Relaxed structures: Ag7Zn3

Biaxial strain was applied to Ag7Zn3 in the (001) plane. Positive strain is tensile. Indices refer to the conventional cell of the ordered crystal (C2/m). On the cubic axes of the simpler crystal in which Zn and Ag aren't told apart, (001) is of the type {311}. The atoms and the rest of the lattice relaxed, so that the only stress is the imposed one.

Ag7Zn3 (C2/m), relaxed in r2SCAN+D4:
{"group": "C2/m", "cell": {"a": 9.512, "b": 2.872, "c": 11.95, "beta": 99.96}, "sites": [["Ag", "2d", 0, 0.5, 0.5], ["Ag", "4i", 0.0905, 0, 0.7123], ["Ag", "4i", 0.117, 0.5, 0.183], ["Ag", "4i", 0.2045, 0, 0.3947], ["Zn", "2a", 0, 0, 0], ["Zn", "4i", 0.185, 0.5, 0.9097]]}

Ag7Zn3 (C2/m), relaxed in HSE06:
{"group": "C2/m", "cell": {"a": 9.637, "b": 2.922, "c": 12.125, "beta": 99.85}, "sites": [["Ag", "2d", 0, 0.5, 0.5], ["Ag", "4i", 0.0914, 0, 0.7116], ["Ag", "4i", 0.1152, 0.5, 0.1836], ["Ag", "4i", 0.204, 0, 0.3948], ["Zn", "2a", 0, 0, 0], ["Zn", "4i", 0.1864, 0.5, 0.9079]]}

Ag7Zn3 (C2/m), -1% biaxial strain in the (001) plane, relaxed in r2SCAN:
{"group": "C2/m", "cell": {"a": 9.455, "b": 2.854, "c": 12.226, "beta": 100.61}, "sites": [["Ag", "2d", 0, 0.5, 0.5], ["Ag", "4i", 0.0922, 0, 0.7116], ["Ag", "4i", 0.1143, 0.5, 0.1836], ["Ag", "4i", 0.2036, 0, 0.3949], ["Zn", "2a", 0, 0, 0], ["Zn", "4i", 0.1867, 0.5, 0.909]]}

Ag7Zn3 (C2/m), -1% biaxial strain in the (001) plane, relaxed in PBEsol:
{"group": "C2/m", "cell": {"a": 9.349, "b": 2.827, "c": 12.125, "beta": 100.88}, "sites": [["Ag", "2d", 0, 0.5, 0.5], ["Ag", "4i", 0.0939, 0, 0.7103], ["Ag", "4i", 0.1112, 0.5, 0.1847], ["Ag", "4i", 0.2028, 0, 0.3954], ["Zn", "2a", 0, 0, 0], ["Zn", "4i", 0.189, 0.5, 0.9074]]}

Ag7Zn3 (C2/m), -1% biaxial strain in the (001) plane, relaxed in r2SCAN+D4:
{"group": "C2/m", "cell": {"a": 9.413, "b": 2.843, "c": 12.154, "beta": 100.56}, "sites": [["Ag", "2d", 0, 0.5, 0.5], ["Ag", "4i", 0.092, 0, 0.7117], ["Ag", "4i", 0.1145, 0.5, 0.1836], ["Ag", "4i", 0.2037, 0, 0.3949], ["Zn", "2a", 0, 0, 0], ["Zn", "4i", 0.1866, 0.5, 0.9093]]}

Ag7Zn3 (C2/m), -1% biaxial strain in the (001) plane, relaxed in HSE06:
{"group": "C2/m", "cell": {"a": 9.538, "b": 2.894, "c": 12.3, "beta": 100.33}, "sites": [["Ag", "2d", 0, 0.5, 0.5], ["Ag", "4i", 0.0927, 0, 0.7109], ["Ag", "4i", 0.1132, 0.5, 0.184], ["Ag", "4i", 0.2033, 0, 0.3949], ["Zn", "2a", 0, 0, 0], ["Zn", "4i", 0.1874, 0.5, 0.9075]]}

Ag7Zn3 (C2/m), -2% biaxial strain in the (001) plane, relaxed in r2SCAN:
{"group": "C2/m", "cell": {"a": 9.36, "b": 2.826, "c": 12.416, "beta": 101.04}, "sites": [["Ag", "2d", 0, 0.5, 0.5], ["Ag", "4i", 0.0933, 0, 0.7112], ["Ag", "4i", 0.1124, 0.5, 0.1839], ["Ag", "4i", 0.203, 0, 0.395], ["Zn", "2a", 0, 0, 0], ["Zn", "4i", 0.1879, 0.5, 0.9091]]}

Ag7Zn3 (C2/m), -2% biaxial strain in the (001) plane, relaxed in PBEsol:
{"group": "C2/m", "cell": {"a": 9.255, "b": 2.798, "c": 12.32, "beta": 101.34}, "sites": [["Ag", "2d", 0, 0.5, 0.5], ["Ag", "4i", 0.095, 0, 0.7099], ["Ag", "4i", 0.1093, 0.5, 0.1849], ["Ag", "4i", 0.2022, 0, 0.3954], ["Zn", "2a", 0, 0, 0], ["Zn", "4i", 0.19, 0.5, 0.9072]]}

Ag7Zn3 (C2/m), -2% biaxial strain in the (001) plane, relaxed in r2SCAN+D4:
{"group": "C2/m", "cell": {"a": 9.318, "b": 2.814, "c": 12.346, "beta": 101.02}, "sites": [["Ag", "2d", 0, 0.5, 0.5], ["Ag", "4i", 0.0932, 0, 0.7112], ["Ag", "4i", 0.1125, 0.5, 0.1839], ["Ag", "4i", 0.2031, 0, 0.395], ["Zn", "2a", 0, 0, 0], ["Zn", "4i", 0.1879, 0.5, 0.9092]]}

Ag7Zn3 (C2/m), -2% biaxial strain in the (001) plane, relaxed in HSE06:
{"group": "C2/m", "cell": {"a": 9.441, "b": 2.865, "c": 12.482, "beta": 100.71}, "sites": [["Ag", "2d", 0, 0.5, 0.5], ["Ag", "4i", 0.0939, 0, 0.7103], ["Ag", "4i", 0.1113, 0.5, 0.1844], ["Ag", "4i", 0.2027, 0, 0.3951], ["Zn", "2a", 0, 0, 0], ["Zn", "4i", 0.1885, 0.5, 0.907]]}

Ag7Zn3 (C2/m), -3% biaxial strain in the (001) plane, relaxed in r2SCAN:
{"group": "C2/m", "cell": {"a": 9.266, "b": 2.797, "c": 12.649, "beta": 101.58}, "sites": [["Ag", "2d", 0, 0.5, 0.5], ["Ag", "4i", 0.0946, 0, 0.7107], ["Ag", "4i", 0.1103, 0.5, 0.1841], ["Ag", "4i", 0.2022, 0, 0.3951], ["Zn", "2a", 0, 0, 0], ["Zn", "4i", 0.189, 0.5, 0.9086]]}

Ag7Zn3 (C2/m), -3% biaxial strain in the (001) plane, relaxed in PBEsol:
{"group": "C2/m", "cell": {"a": 9.163, "b": 2.77, "c": 12.544, "beta": 101.84}, "sites": [["Ag", "2d", 0, 0.5, 0.5], ["Ag", "4i", 0.0962, 0, 0.7094], ["Ag", "4i", 0.1072, 0.5, 0.1851], ["Ag", "4i", 0.2015, 0, 0.3955], ["Zn", "2a", 0, 0, 0], ["Zn", "4i", 0.1913, 0.5, 0.9067]]}

Ag7Zn3 (C2/m), -3% biaxial strain in the (001) plane, relaxed in r2SCAN+D4:
{"group": "C2/m", "cell": {"a": 9.225, "b": 2.785, "c": 12.577, "beta": 101.57}, "sites": [["Ag", "2d", 0, 0.5, 0.5], ["Ag", "4i", 0.0945, 0, 0.7107], ["Ag", "4i", 0.1103, 0.5, 0.1842], ["Ag", "4i", 0.2023, 0, 0.3951], ["Zn", "2a", 0, 0, 0], ["Zn", "4i", 0.1892, 0.5, 0.9088]]}

Ag7Zn3 (C2/m), -3% biaxial strain in the (001) plane, relaxed in HSE06:
{"group": "C2/m", "cell": {"a": 9.347, "b": 2.835, "c": 12.733, "beta": 101.54}, "sites": [["Ag", "2d", 0, 0.5, 0.5], ["Ag", "4i", 0.0957, 0, 0.7094], ["Ag", "4i", 0.1083, 0.5, 0.185], ["Ag", "4i", 0.2017, 0, 0.3954], ["Zn", "2a", 0, 0, 0], ["Zn", "4i", 0.1904, 0.5, 0.9061]]}

Ag7Zn3 (C2/m), -3% biaxial strain in the (001) plane, other dimensions held, relaxed in r2SCAN:
{"group": "C2/m", "cell": {"a": 9.267, "b": 2.797, "c": 12.011, "beta": 99.69}, "sites": [["Ag", "2d", 0, 0.5, 0.5], ["Ag", "4i", 0.091, 0, 0.7121], ["Ag", "4i", 0.1159, 0.5, 0.183], ["Ag", "4i", 0.2043, 0, 0.3946], ["Zn", "2a", 0, 0, 0], ["Zn", "4i", 0.1858, 0.5, 0.9102]]}

Ag7Zn3 (C2/m), -3% biaxial strain in the (001) plane, other dimensions held, relaxed in PBEsol:
{"group": "C2/m", "cell": {"a": 9.163, "b": 2.77, "c": 11.935, "beta": 100.15}, "sites": [["Ag", "2d", 0, 0.5, 0.5], ["Ag", "4i", 0.0925, 0, 0.711], ["Ag", "4i", 0.1132, 0.5, 0.1839], ["Ag", "4i", 0.2035, 0, 0.3951], ["Zn", "2a", 0, 0, 0], ["Zn", "4i", 0.1875, 0.5, 0.9087]]}

Ag7Zn3 (C2/m), -3% biaxial strain in the (001) plane, other dimensions held, relaxed in r2SCAN+D4:
{"group": "C2/m", "cell": {"a": 9.226, "b": 2.785, "c": 11.945, "beta": 99.67}, "sites": [["Ag", "2d", 0, 0.5, 0.5], ["Ag", "4i", 0.0908, 0, 0.7122], ["Ag", "4i", 0.1161, 0.5, 0.1829], ["Ag", "4i", 0.2044, 0, 0.3946], ["Zn", "2a", 0, 0, 0], ["Zn", "4i", 0.1857, 0.5, 0.9104]]}

Ag7Zn3 (C2/m), -3% biaxial strain in the (001) plane, other dimensions held, relaxed in HSE06:
{"group": "C2/m", "cell": {"a": 9.349, "b": 2.835, "c": 12.11, "beta": 99.53}, "sites": [["Ag", "2d", 0, 0.5, 0.5], ["Ag", "4i", 0.0918, 0, 0.7113], ["Ag", "4i", 0.1145, 0.5, 0.1836], ["Ag", "4i", 0.2038, 0, 0.3948], ["Zn", "2a", 0, 0, 0], ["Zn", "4i", 0.1866, 0.5, 0.9084]]}
